Zr4SSe4Te3 (Pm)

Zr4SSe4Te3 was built from Mo4SSe4Te3 (Pm; itself made from MoTe2 by substitution) by replacing Mo by Zr.

Method
We optimised the atoms and lattice with plane-wave rVV10 in the DFT code, keeping the symmetry.

Computing times, on virtual CPUs of a shared Intel Xeon (Granite Rapids) server
Method | k-points | One run
rVV10 | 6×9×3 | 2.3 min on 4 CPUs
One run is the wall time to compute the 12-atom cell from scratch, at fixed geometry with those k-points, plus any analysis of its bands, orbitals and charges, which differs between methods.

An atom moved by 1.0 Å as the cell relaxed, so its bonds may not be those that it was built with. The formation energy's elemental references include the S8 molecule. The geometry comes from the rVV10 functional, which tends to make lattice constants too large, by up to about 3%.

Structure
data_Zr4SSe4Te3
_symmetry_space_group_name_H-M 'Pm'
_symmetry_Int_Tables_number 6
_cell_length_a 6.559
_cell_length_b 3.795
_cell_length_c 13.231
_cell_angle_alpha 90
_cell_angle_beta 91.33
_cell_angle_gamma 90
loop_
_atom_site_label
_atom_site_fract_x
_atom_site_fract_y
_atom_site_fract_z
S1 0.3155 0.5 0.6398
Se1 0.6885 0.5 0.3699
Se2 0.8185 0 0.8742
Se3 0.1771 0 0.1246
Se4 0.3205 0.5 0.8857
Zr1 0.5158 0 0.249
Zr2 0.992 0.5 0.7559
Zr3 0.0178 0.5 0.2466
Zr4 0.4737 0 0.7514
Te1 0.8124 0 0.6058
Te2 0.6765 0.5 0.0991
Te3 0.1917 0 0.398

Properties
Property | rVV10
Formation energy (eV/atom) | −1.049
Volume per atom (Å³) | 27.44

It has no band gap in rVV10.